Relaxed structures: Al2Ga6Te3Se3S2

Hydrostatic pressure was applied to Al2Ga6Te3Se3S2. The atoms and the lattice relaxed at each pressure.

Al2Ga6Te3Se3S2 (Pm), at 1.5 GPa, relaxed in r2SCAN+D3(BJ) (VASP):
{"group": "Pm", "cell": {"a": 6.568, "b": 3.807, "c": 15.895, "beta": 90.85}, "sites": [["Al", "1b", 0.3404, 0.5, 0.9288], ["Al", "1b", 0.9714, 0.5, 0.4152], ["Ga", "1a", 0.4974, 0, 0.5767], ["Ga", "1a", 0.4978, 0, 0.4249], ["Ga", "1a", 0.8405, 0, 0.9339], ["Ga", "1a", 0.8525, 0, 0.0859], ["Ga", "1b", 0.3413, 0.5, 0.0836], ["Ga", "1b", 0.9866, 0.5, 0.5705], ["S", "1a", 0.1812, 0, 0.1464], ["S", "1a", 0.8184, 0, 0.3596], ["Se", "1a", 0.8316, 0, 0.6469], ["Se", "1b", 0.3252, 0.5, 0.6432], ["Se", "1b", 0.6843, 0.5, 0.1559], ["Te", "1a", 0.1693, 0, 0.8444], ["Te", "1b", 0.3221, 0.5, 0.338], ["Te", "1b", 0.6734, 0.5, 0.846]]}

Al2Ga6Te3Se3S2 (Pm), at 1.5 GPa, relaxed in PBE+D3(BJ) (GPAW):
{"group": "Pm", "cell": {"a": 6.582, "b": 3.816, "c": 15.724, "beta": 90.82}, "sites": [["Al", "1b", 0.3414, 0.5, 0.927], ["Al", "1b", 0.9723, 0.5, 0.4137], ["Ga", "1a", 0.4972, 0, 0.4238], ["Ga", "1a", 0.4985, 0, 0.5784], ["Ga", "1a", 0.8388, 0, 0.9325], ["Ga", "1a", 0.85, 0, 0.0873], ["Ga", "1b", 0.3416, 0.5, 0.0843], ["Ga", "1b", 0.9872, 0.5, 0.5716], ["S", "1a", 0.1807, 0, 0.1497], ["S", "1a", 0.8203, 0, 0.3559], ["Se", "1a", 0.8332, 0, 0.6512], ["Se", "1b", 0.3253, 0.5, 0.6476], ["Se", "1b", 0.6829, 0.5, 0.1604], ["Te", "1a", 0.1693, 0, 0.8411], ["Te", "1b", 0.3218, 0.5, 0.3344], ["Te", "1b", 0.673, 0.5, 0.8413]]}

Al2Ga6Te3Se3S2 (Pm), at 3 GPa, relaxed in r2SCAN+D3(BJ) (VASP):
{"group": "Pm", "cell": {"a": 6.517, "b": 3.778, "c": 15.597, "beta": 90.73}, "sites": [["Al", "1b", 0.3399, 0.5, 0.9287], ["Al", "1b", 0.9722, 0.5, 0.4137], ["Ga", "1a", 0.4992, 0, 0.5774], ["Ga", "1a", 0.5009, 0, 0.4237], ["Ga", "1a", 0.8392, 0, 0.9331], ["Ga", "1a", 0.8498, 0, 0.0869], ["Ga", "1b", 0.3391, 0.5, 0.0855], ["Ga", "1b", 0.9873, 0.5, 0.571], ["S", "1a", 0.1781, 0, 0.1493], ["S", "1a", 0.8207, 0, 0.356], ["Se", "1a", 0.833, 0, 0.6493], ["Se", "1b", 0.3258, 0.5, 0.6451], ["Se", "1b", 0.6824, 0.5, 0.1589], ["Te", "1a", 0.1693, 0, 0.8423], ["Te", "1b", 0.324, 0.5, 0.3359], ["Te", "1b", 0.6725, 0.5, 0.8433]]}

Al2Ga6Te3Se3S2 (Pm), at 3 GPa, relaxed in PBE+D3(BJ) (GPAW):
{"group": "Pm", "cell": {"a": 6.525, "b": 3.786, "c": 15.459, "beta": 90.77}, "sites": [["Al", "1b", 0.3417, 0.5, 0.9268], ["Al", "1b", 0.9715, 0.5, 0.4124], ["Ga", "1a", 0.4986, 0, 0.423], ["Ga", "1a", 0.4993, 0, 0.5792], ["Ga", "1a", 0.838, 0, 0.9316], ["Ga", "1a", 0.8488, 0, 0.0881], ["Ga", "1b", 0.3416, 0.5, 0.0858], ["Ga", "1b", 0.9867, 0.5, 0.572], ["S", "1a", 0.1796, 0, 0.1522], ["S", "1a", 0.8209, 0, 0.3526], ["Se", "1a", 0.834, 0, 0.6536], ["Se", "1b", 0.3251, 0.5, 0.6495], ["Se", "1b", 0.6829, 0.5, 0.1632], ["Te", "1a", 0.1698, 0, 0.839], ["Te", "1b", 0.3222, 0.5, 0.3326], ["Te", "1b", 0.6726, 0.5, 0.8384]]}

Al2Ga6Te3Se3S2 (Pm), at 4.5 GPa, relaxed in r2SCAN+D3(BJ) (VASP):
{"group": "Pm", "cell": {"a": 6.47, "b": 3.752, "c": 15.384, "beta": 90.75}, "sites": [["Al", "1b", 0.3401, 0.5, 0.9283], ["Al", "1b", 0.9707, 0.5, 0.4132], ["Ga", "1a", 0.4993, 0, 0.5778], ["Ga", "1a", 0.5014, 0, 0.4229], ["Ga", "1a", 0.8389, 0, 0.9325], ["Ga", "1a", 0.8505, 0, 0.0876], ["Ga", "1b", 0.3406, 0.5, 0.0862], ["Ga", "1b", 0.9861, 0.5, 0.5719], ["S", "1a", 0.179, 0, 0.151], ["S", "1a", 0.8206, 0, 0.3536], ["Se", "1a", 0.8326, 0, 0.6515], ["Se", "1b", 0.3254, 0.5, 0.6465], ["Se", "1b", 0.6835, 0.5, 0.1609], ["Te", "1a", 0.1694, 0, 0.8404], ["Te", "1b", 0.3229, 0.5, 0.3345], ["Te", "1b", 0.6723, 0.5, 0.8411]]}

Al2Ga6Te3Se3S2 (Pm), at 4.5 GPa, relaxed in PBE+D3(BJ) (GPAW):
{"group": "Pm", "cell": {"a": 6.473, "b": 3.759, "c": 15.267, "beta": 90.72}, "sites": [["Al", "1b", 0.3418, 0.5, 0.9269], ["Al", "1b", 0.9709, 0.5, 0.4116], ["Ga", "1a", 0.5003, 0, 0.4225], ["Ga", "1a", 0.5003, 0, 0.5796], ["Ga", "1a", 0.8369, 0, 0.931], ["Ga", "1a", 0.8476, 0, 0.0885], ["Ga", "1b", 0.3414, 0.5, 0.0869], ["Ga", "1b", 0.9864, 0.5, 0.5722], ["S", "1a", 0.1785, 0, 0.1541], ["S", "1a", 0.8219, 0, 0.3499], ["Se", "1a", 0.8349, 0, 0.6554], ["Se", "1b", 0.325, 0.5, 0.6508], ["Se", "1b", 0.6827, 0.5, 0.1653], ["Te", "1a", 0.17, 0, 0.8376], ["Te", "1b", 0.3227, 0.5, 0.3314], ["Te", "1b", 0.672, 0.5, 0.8363]]}

Al2Ga6Te3Se3S2 (Pm), at 6 GPa, relaxed in r2SCAN+D3(BJ) (VASP):
{"group": "Pm", "cell": {"a": 6.427, "b": 3.728, "c": 15.21, "beta": 90.66}, "sites": [["Al", "1b", 0.3399, 0.5, 0.9285], ["Al", "1b", 0.9712, 0.5, 0.4123], ["Ga", "1a", 0.5013, 0, 0.5783], ["Ga", "1a", 0.5035, 0, 0.4226], ["Ga", "1a", 0.8381, 0, 0.9318], ["Ga", "1a", 0.8475, 0, 0.0879], ["Ga", "1b", 0.3378, 0.5, 0.0875], ["Ga", "1b", 0.9875, 0.5, 0.5719], ["S", "1a", 0.1757, 0, 0.1528], ["S", "1a", 0.8222, 0, 0.3513], ["Se", "1a", 0.8346, 0, 0.6528], ["Se", "1b", 0.3265, 0.5, 0.6476], ["Se", "1b", 0.6814, 0.5, 0.1625], ["Te", "1a", 0.1699, 0, 0.8392], ["Te", "1b", 0.3245, 0.5, 0.3336], ["Te", "1b", 0.6716, 0.5, 0.8393]]}

Al2Ga6Te3Se3S2 (Pm), at 6 GPa, relaxed in PBE+D3(BJ) (GPAW):
{"group": "Pm", "cell": {"a": 6.424, "b": 3.733, "c": 15.116, "beta": 90.68}, "sites": [["Al", "1b", 0.3423, 0.5, 0.9271], ["Al", "1b", 0.97, 0.5, 0.411], ["Ga", "1a", 0.5011, 0, 0.58], ["Ga", "1a", 0.5016, 0, 0.4222], ["Ga", "1a", 0.8362, 0, 0.9305], ["Ga", "1a", 0.8466, 0, 0.0887], ["Ga", "1b", 0.3412, 0.5, 0.0877], ["Ga", "1b", 0.9861, 0.5, 0.5723], ["S", "1a", 0.1774, 0, 0.1556], ["S", "1a", 0.8225, 0, 0.3478], ["Se", "1a", 0.8357, 0, 0.6569], ["Se", "1b", 0.3248, 0.5, 0.6518], ["Se", "1b", 0.6827, 0.5, 0.1669], ["Te", "1a", 0.1705, 0, 0.8366], ["Te", "1b", 0.323, 0.5, 0.3306], ["Te", "1b", 0.6717, 0.5, 0.8344]]}
